Relaxed structures: ZrIBr2

In ZrIBr2, one I atom in 8 was replaced by Cl, Se or Te. All runs used one cell of 32 atoms, in which the atoms and the lattice relaxed.

ZrIBr2 (Amm2), relaxed in r2SCAN+D3(BJ)-ATM:
{"group": "Amm2", "cell": {"a": 6.37, "b": 12.581, "c": 6.951}, "sites": [["Br", "2a", 0, 0, 0.3178], ["Br", "2b", 0.5, 0, 0.6902], ["Br", "4e", 0.5, 0.1468, 0.1639], ["I", "4d", 0, 0.1688, 0.8275], ["Zr", "4c", 0.2388, 0, 0.9999]]}

ZrIBr2 (Amm2), relaxed in HSE06+D3(BJ):
{"group": "Amm2", "cell": {"a": 6.296, "b": 12.127, "c": 6.73}, "sites": [["Br", "2a", 0, 0, 0.3268], ["Br", "2b", 0.5, 0, 0.6825], ["Br", "4e", 0.5, 0.1524, 0.1677], ["I", "4d", 0, 0.1722, 0.8216], ["Zr", "4c", 0.2393, 0, 0.0012]]}

Cl substituting for I in ZrIBr2 (Amm2), 1 in 8, relaxed in r2SCAN+D3(BJ):
32
Lattice="6.3433 -0.0316 -6.8921 6.3433 0.0316 6.8921 0 -12.4166 -0.0567" pbc="T T T"
Br 6.343 -12.419 -4.735
I 6.343 -8.345 -4.731
I 6.343 -4.128 -4.679
Zr 4.823 -6.251 -3.477
Zr 7.863 -6.251 -3.477
Br 3.185 -8.091 -2.308
Br 9.502 -8.091 -2.308
Br 3.176 -4.39 -2.341
Br 9.511 -4.39 -2.341
Br 3.133 -12.314 -2.227
Br 9.553 -12.314 -2.227
Br 6.343 -6.236 -1.269
I 6.343 -2.05 -1.253
I 6.343 -10.24 -1.247
Zr 1.493 -12.401 -0.066
Zr 4.82 -12.367 -0.081
Zr 7.867 -12.367 -0.081
Zr 11.194 -12.401 -0.066
Br 3.132 -10.518 1.035
Br 9.554 -10.518 1.035
Br 3.178 -1.815 1.109
Br 9.509 -1.815 1.109
Br 3.192 -6.236 1.27
Br 9.495 -6.236 1.27
Br 6.343 -12.361 2.127
I 6.343 -4.12 2.206
I 6.343 -8.405 2.35
Zr 4.826 -6.226 3.438
Zr 7.861 -6.226 3.438
Br 6.343 -6.18 5.649
I 6.343 -2.063 5.639
Cl 6.343 -10.57 5.841

Cl substituting for I in ZrIBr2 (Amm2), 1 in 8, relaxed in rVV10:
32
Lattice="6.3274 -0.0335 -6.8177 6.3274 0.0335 6.8177 0 -12.2544 -0.0602" pbc="T T T"
Br 6.327 -12.232 -4.655
I 6.327 -8.26 -4.718
I 6.327 -4.042 -4.66
Zr 4.74 -6.168 -3.434
Zr 7.914 -6.168 -3.434
Br 3.13 -12.159 -2.299
Br 9.525 -12.159 -2.299
Br 3.166 -4.241 -2.27
Br 9.489 -4.241 -2.27
Br 3.179 -8.075 -2.24
Br 9.476 -8.075 -2.24
I 6.327 -10.08 -1.261
I 6.327 -2.073 -1.256
Br 6.327 -6.144 -1.214
Zr 1.562 -12.23 -0.073
Zr 4.74 -12.213 -0.08
Zr 7.915 -12.213 -0.08
Zr 11.093 -12.23 -0.073
Br 3.13 -10.293 1.065
Br 9.525 -10.293 1.065
Br 3.154 -1.879 1.136
Br 9.501 -1.879 1.136
Br 3.189 -6.151 1.172
Br 9.465 -6.151 1.172
Br 6.327 -12.223 2.142
I 6.327 -4.032 2.16
I 6.327 -8.333 2.309
Zr 4.745 -6.144 3.41
Zr 7.91 -6.144 3.41
I 6.327 -2.055 5.541
Br 6.327 -6.111 5.632
Cl 6.327 -10.398 5.746

Cl substituting for I in ZrIBr2 (Amm2), 1 in 8, relaxed in r2SCAN+D3(BJ)-ATM:
32
Lattice="6.3512 -0.0311 -6.924 6.3512 0.0311 6.924 0 -12.4835 -0.0558" pbc="T T T"
Br 6.351 -12.489 -4.762
I 6.351 -8.382 -4.744
I 6.351 -4.158 -4.694
Zr 4.831 -6.284 -3.493
Zr 7.871 -6.284 -3.493
Br 3.18 -4.425 -2.357
Br 9.523 -4.425 -2.357
Br 3.188 -8.122 -2.324
Br 9.514 -8.122 -2.324
Br 3.135 -12.38 -2.225
Br 9.567 -12.38 -2.225
Br 6.351 -6.271 -1.285
I 6.351 -2.049 -1.254
I 6.351 -10.303 -1.248
Zr 1.492 -12.47 -0.064
Zr 11.21 -12.47 -0.064
Zr 4.825 -12.432 -0.08
Zr 7.877 -12.432 -0.08
Br 3.134 -10.586 1.036
Br 9.568 -10.586 1.036
Br 3.184 -1.814 1.109
Br 9.519 -1.814 1.109
Br 3.195 -6.27 1.287
Br 9.507 -6.27 1.287
Br 6.351 -12.424 2.126
I 6.351 -4.151 2.221
I 6.351 -8.439 2.362
Zr 4.833 -6.26 3.454
Zr 7.869 -6.26 3.454
Br 6.351 -6.212 5.665
I 6.351 -2.069 5.672
Cl 6.351 -10.638 5.877

Cl substituting for I in ZrIBr2 (Amm2), 1 in 8, relaxed in HSE06+D3(BJ):
32
Lattice="6.2824 -0.033 -6.7035 6.2824 0.033 6.7035 0 -12.0287 -0.0594" pbc="T T T"
Br 6.282 -12.028 -4.572
I 6.282 -8.112 -4.639
I 6.282 -3.963 -4.578
Zr 4.777 -6.054 -3.371
Zr 7.788 -6.054 -3.371
Br 3.145 -4.195 -2.252
Br 9.42 -4.195 -2.252
Br 3.109 -11.943 -2.219
Br 9.456 -11.943 -2.219
Br 3.151 -7.895 -2.228
Br 9.414 -7.895 -2.228
I 6.282 -9.895 -1.246
Br 6.282 -6.041 -1.18
I 6.282 -2.031 -1.244
Zr 1.478 -12.003 -0.074
Zr 4.769 -11.989 -0.076
Zr 7.796 -11.989 -0.076
Zr 11.086 -12.003 -0.074
Br 3.108 -10.137 1.022
Br 9.457 -10.137 1.022
Br 3.138 -1.813 1.096
Br 9.427 -1.813 1.096
Br 3.16 -6.031 1.197
Br 9.405 -6.031 1.197
Br 6.282 -11.988 2.112
I 6.282 -3.954 2.115
I 6.282 -8.176 2.259
Zr 4.78 -6.028 3.353
Zr 7.785 -6.028 3.353
Br 6.282 -5.992 5.545
I 6.282 -2.031 5.458
Cl 6.282 -10.189 5.632

Se substituting for I in ZrIBr2 (Amm2), 1 in 8, relaxed in r2SCAN+D3(BJ):
32
Lattice="6.3284 -0.0173 -6.8868 6.3284 0.0173 6.8868 0 -12.3746 -0.0311" pbc="T T T"
I 6.328 -8.308 -4.704
Br 6.328 -0.105 -4.713
I 6.328 -4.118 -4.648
Zr 4.782 -6.229 -3.455
Zr 7.875 -6.229 -3.455
Br 3.172 -8.08 -2.296
Br 9.485 -8.08 -2.296
Br 3.171 -4.361 -2.31
Br 9.486 -4.361 -2.31
Br 3.173 -12.336 -2.232
Br 9.483 -12.336 -2.232
Br 6.328 -6.219 -1.259
I 6.328 -10.236 -1.245
I 6.328 -2.05 -1.223
Zr 1.52 -12.262 -0.084
Zr 11.137 -12.262 -0.084
Zr 4.736 -12.332 -0.045
Zr 7.921 -12.332 -0.045
Br 3.173 -10.457 1.12
Br 9.484 -10.457 1.12
Br 3.201 -1.825 1.116
Br 9.456 -1.825 1.116
Br 3.181 -6.21 1.275
Br 9.476 -6.21 1.275
Br 6.328 -12.32 2.136
I 6.328 -4.11 2.242
I 6.328 -8.347 2.326
Zr 4.784 -6.211 3.455
Zr 7.873 -6.211 3.455
Br 6.328 -6.186 5.649
I 6.328 -2.073 5.707
Se 6.328 -10.442 5.792

Se substituting for I in ZrIBr2 (Amm2), 1 in 8, relaxed in rVV10:
32
Lattice="6.3756 -0.0181 -6.8182 6.3756 0.0181 6.8182 0 -12.2455 -0.0326" pbc="T T T"
I 6.376 -8.246 -4.695
I 6.376 -4.045 -4.634
Br 6.376 -0.099 -4.621
Zr 4.784 -6.161 -3.421
Zr 7.967 -6.161 -3.421
Br 3.202 -12.215 -2.265
Br 9.55 -12.215 -2.265
Br 3.194 -4.254 -2.252
Br 9.557 -4.254 -2.252
Br 3.197 -8.049 -2.236
Br 9.554 -8.049 -2.236
I 6.376 -10.097 -1.252
Br 6.376 -6.144 -1.207
I 6.376 -2.081 -1.231
Zr 1.532 -12.125 -0.091
Zr 11.219 -12.125 -0.091
Zr 4.767 -12.213 -0.041
Zr 7.984 -12.213 -0.041
Br 3.198 -10.304 1.14
Br 9.553 -10.304 1.14
Br 3.216 -1.862 1.132
Br 9.536 -1.862 1.132
Br 3.207 -6.143 1.197
Br 9.544 -6.143 1.197
Br 6.376 -12.203 2.167
I 6.376 -4.035 2.19
I 6.376 -8.294 2.289
Zr 4.787 -6.142 3.421
Zr 7.965 -6.142 3.421
Br 6.376 -6.126 5.632
I 6.376 -2.085 5.616
Se 6.376 -10.276 5.699

Se substituting for I in ZrIBr2 (Amm2), 1 in 8, relaxed in r2SCAN+D3(BJ)-ATM:
32
Lattice="6.3358 -0.0167 -6.9179 6.3358 0.0167 6.9179 0 -12.4363 -0.03" pbc="T T T"
I 6.336 -8.342 -4.718
I 6.336 -4.147 -4.663
Br 6.336 -0.109 -4.742
Zr 4.788 -6.26 -3.471
Zr 7.884 -6.26 -3.471
Br 3.176 -8.11 -2.311
Br 9.496 -8.11 -2.311
Br 3.175 -4.394 -2.326
Br 9.497 -4.394 -2.326
Br 3.176 -12.395 -2.23
Br 9.495 -12.395 -2.23
Br 6.336 -6.251 -1.275
I 6.336 -10.293 -1.244
I 6.336 -2.048 -1.225
Zr 1.521 -12.325 -0.081
Zr 11.151 -12.325 -0.081
Zr 4.742 -12.39 -0.044
Zr 7.929 -12.39 -0.044
Br 3.175 -10.519 1.121
Br 9.497 -10.519 1.121
Br 3.208 -1.823 1.117
Br 9.464 -1.823 1.117
Br 3.184 -6.243 1.291
Br 9.488 -6.243 1.291
Br 6.336 -12.378 2.136
I 6.336 -8.381 2.34
I 6.336 -4.14 2.257
Zr 4.79 -6.243 3.47
Zr 7.882 -6.243 3.47
Br 6.336 -6.217 5.664
I 6.336 -2.077 5.739
Se 6.336 -10.506 5.827

Se substituting for I in ZrIBr2 (Amm2), 1 in 8, relaxed in HSE06+D3(BJ):
32
Lattice="6.2721 -0.0172 -6.6982 6.2721 0.0172 6.6982 0 -12.0104 -0.0309" pbc="T T T"
I 6.272 -8.1 -4.606
Br 6.272 -0.097 -4.553
I 6.272 -3.959 -4.545
Zr 4.754 -6.045 -3.347
Zr 7.79 -6.045 -3.347
Br 3.146 -11.98 -2.222
Br 9.398 -11.98 -2.222
Br 3.141 -7.891 -2.21
Br 9.403 -7.891 -2.21
Br 3.143 -4.18 -2.222
Br 9.401 -4.18 -2.222
I 6.272 -9.919 -1.246
Br 6.272 -6.037 -1.161
I 6.272 -2.025 -1.216
Zr 1.52 -11.893 -0.089
Zr 11.024 -11.893 -0.089
Zr 4.686 -11.974 -0.042
Zr 7.859 -11.974 -0.042
Br 3.148 -10.102 1.103
Br 9.396 -10.102 1.103
Br 3.158 -1.819 1.098
Br 9.387 -1.819 1.098
Br 3.15 -6.022 1.209
Br 9.394 -6.022 1.209
Br 6.272 -11.973 2.117
I 6.272 -8.137 2.237
I 6.272 -3.949 2.154
Zr 4.752 -6.026 3.373
Zr 7.792 -6.026 3.373
I 6.272 -2.04 5.526
Se 6.272 -10.093 5.599
Br 6.272 -6.006 5.553

Te substituting for I in ZrIBr2 (Amm2), 1 in 8, relaxed in r2SCAN+D3(BJ):
32
Lattice="6.3393 0.0109 -6.9034 6.3393 -0.0109 6.9034 0 -12.4618 0.0195" pbc="T T T"
I 6.339 -8.338 -4.652
Br 6.339 -0.092 -4.721
I 6.339 -4.126 -4.64
Zr 4.793 -6.235 -3.446
Zr 7.886 -6.235 -3.446
Br 3.172 -8.088 -2.301
Br 9.507 -8.088 -2.301
Br 3.174 -4.373 -2.301
Br 9.504 -4.373 -2.301
Br 3.199 -0.022 -2.179
Br 9.48 -0.022 -2.179
I 6.339 -10.361 -1.193
Br 6.339 -6.231 -1.248
I 6.339 -2.094 -1.19
Zr 4.748 -12.454 0.028
Zr 7.931 -12.454 0.028
Zr 1.542 -12.378 -0.012
Zr 11.136 -12.378 -0.012
Br 3.204 -1.858 1.142
Br 9.474 -1.858 1.142
Br 3.2 -10.584 1.206
Br 9.478 -10.584 1.206
Br 3.173 -6.239 1.295
Br 9.506 -6.239 1.295
Br 6.339 -12.449 2.207
I 6.339 -8.347 2.279
I 6.339 -4.132 2.271
Zr 4.792 -6.242 3.466
Zr 7.886 -6.242 3.466
Te 6.339 -10.385 5.748
Br 6.339 -6.234 5.658
I 6.339 -2.118 5.751

Te substituting for I in ZrIBr2 (Amm2), 1 in 8, relaxed in rVV10:
32
Lattice="6.3854 0.0122 -6.8326 6.3854 -0.0122 6.8326 0 -12.3353 0.0218" pbc="T T T"
I 6.385 -8.283 -4.633
I 6.385 -4.053 -4.623
Br 6.385 -0.09 -4.621
Zr 4.794 -6.169 -3.411
Zr 7.976 -6.169 -3.411
Br 3.194 -8.059 -2.239
Br 9.576 -8.059 -2.239
Br 3.198 -4.268 -2.24
Br 9.573 -4.268 -2.24
Br 3.223 -0.027 -2.208
Br 9.548 -0.027 -2.208
I 6.385 -10.218 -1.202
Br 6.385 -6.164 -1.194
I 6.385 -2.118 -1.199
Zr 1.553 -12.25 -0.009
Zr 4.778 -12.331 0.035
Zr 7.993 -12.331 0.035
Zr 11.217 -12.25 -0.009
Br 3.222 -10.43 1.229
Br 9.549 -10.43 1.229
Br 3.196 -6.175 1.216
Br 9.575 -6.175 1.216
Br 3.225 -1.894 1.16
Br 9.545 -1.894 1.16
Br 6.385 -12.327 2.242
I 6.385 -8.291 2.232
I 6.385 -4.058 2.218
Zr 4.793 -6.175 3.43
Zr 7.977 -6.175 3.43
Br 6.385 -6.172 5.64
Te 6.385 -10.231 5.662
I 6.385 -2.138 5.661

Te substituting for I in ZrIBr2 (Amm2), 1 in 8, relaxed in r2SCAN+D3(BJ)-ATM:
32
Lattice="6.3471 0.011 -6.9339 6.3471 -0.011 6.9339 0 -12.5237 0.0198" pbc="T T T"
Br 6.347 -0.095 -4.751
I 6.347 -8.371 -4.667
I 6.347 -4.156 -4.655
Zr 4.799 -6.266 -3.462
Zr 7.896 -6.266 -3.462
Br 3.176 -8.118 -2.316
Br 9.518 -8.118 -2.316
Br 3.178 -4.405 -2.316
Br 9.516 -4.405 -2.316
Br 3.202 -0.02 -2.178
Br 9.492 -0.02 -2.178
Br 6.347 -6.262 -1.264
I 6.347 -10.419 -1.192
I 6.347 -2.095 -1.19
Zr 4.754 -12.515 0.028
Zr 7.941 -12.515 0.028
Zr 1.543 -12.44 -0.011
Zr 11.151 -12.44 -0.011
Br 3.21 -1.856 1.143
Br 9.484 -1.856 1.143
Br 3.204 -10.647 1.206
Br 9.49 -10.647 1.206
Br 3.177 -6.27 1.31
Br 9.517 -6.27 1.31
Br 6.347 -12.51 2.207
I 6.347 -8.381 2.295
I 6.347 -4.162 2.286
Zr 4.798 -6.273 3.481
Zr 7.896 -6.273 3.481
Br 6.347 -6.266 5.673
Te 6.347 -10.445 5.781
I 6.347 -2.121 5.782

Te substituting for I in ZrIBr2 (Amm2), 1 in 8, relaxed in HSE06+D3(BJ):
32
Lattice="6.2813 0.0103 -6.7109 6.2813 -0.0103 6.7109 0 -12.0849 0.0184" pbc="T T T"
I 6.281 -8.126 -4.553
Br 6.281 -0.088 -4.552
I 6.281 -3.966 -4.537
Zr 4.761 -6.05 -3.337
Zr 7.801 -6.05 -3.337
Br 3.142 -7.897 -2.211
Br 9.421 -7.897 -2.211
Br 3.145 -4.19 -2.212
Br 9.417 -4.19 -2.212
Br 3.167 -0.019 -2.168
Br 9.396 -0.019 -2.168
I 6.281 -10.023 -1.2
Br 6.281 -6.046 -1.151
I 6.281 -2.058 -1.187
Zr 4.696 -12.075 0.027
Zr 7.867 -12.075 0.027
Zr 1.54 -12.001 -0.014
Zr 11.022 -12.001 -0.014
Br 3.167 -1.849 1.124
Br 9.396 -1.849 1.124
Br 3.171 -10.209 1.184
Br 9.392 -10.209 1.184
Br 3.144 -6.051 1.226
Br 9.419 -6.051 1.226
Br 6.281 -12.075 2.185
I 6.281 -8.132 2.185
I 6.281 -3.97 2.18
Zr 4.76 -6.055 3.383
Zr 7.802 -6.055 3.383
Te 6.281 -10.032 5.557
Br 6.281 -6.048 5.562
I 6.281 -2.086 5.563
